Relaxed structures: Sc6Al2O

In Sc6Al2O, one O atom in 4 was replaced by C or Se. All runs used one cell of 36 atoms, in which the atoms and the lattice relaxed.

C substituting for O in Sc6Al2O (Fm-3m), 1 in 4, relaxed in r2SCAN:
{"group": "Pm-3m", "cell": {"a": 8.862}, "sites": [["Al", "8g", 0.2513, 0.2513, 0.2513], ["C", "1a", 0, 0, 0], ["O", "3c", 0, 0.5, 0.5], ["Sc", "6e", 0, 0, 0.2484], ["Sc", "6f", 0.2484, 0.5, 0.5], ["Sc", "12h", 0, 0.2535, 0.5]]}

C substituting for O in Sc6Al2O (Fm-3m), 1 in 4, relaxed in PBEsol:
{"group": "Pm-3m", "cell": {"a": 8.777}, "sites": [["Al", "8g", 0.2511, 0.2511, 0.2511], ["C", "1a", 0, 0, 0], ["O", "3c", 0, 0.5, 0.5], ["Sc", "6e", 0, 0, 0.2486], ["Sc", "6f", 0.248, 0.5, 0.5], ["Sc", "12h", 0, 0.2538, 0.5]]}

Se substituting for O in Sc6Al2O (Fm-3m), 1 in 4, relaxed in r2SCAN:
{"group": "Pm-3m", "cell": {"a": 8.955}, "sites": [["Al", "8g", 0.2519, 0.2519, 0.2519], ["O", "3c", 0, 0.5, 0.5], ["Sc", "6e", 0, 0, 0.2782], ["Sc", "6f", 0.2491, 0.5, 0.5], ["Sc", "12h", 0, 0.2569, 0.5], ["Se", "1a", 0, 0, 0]]}

Se substituting for O in Sc6Al2O (Fm-3m), 1 in 4, relaxed in PBEsol:
{"group": "Pm-3m", "cell": {"a": 8.871}, "sites": [["Al", "8g", 0.2512, 0.2512, 0.2512], ["O", "3c", 0, 0.5, 0.5], ["Sc", "6e", 0, 0, 0.2775], ["Sc", "6f", 0.2487, 0.5, 0.5], ["Sc", "12h", 0, 0.2572, 0.5], ["Se", "1a", 0, 0, 0]]}
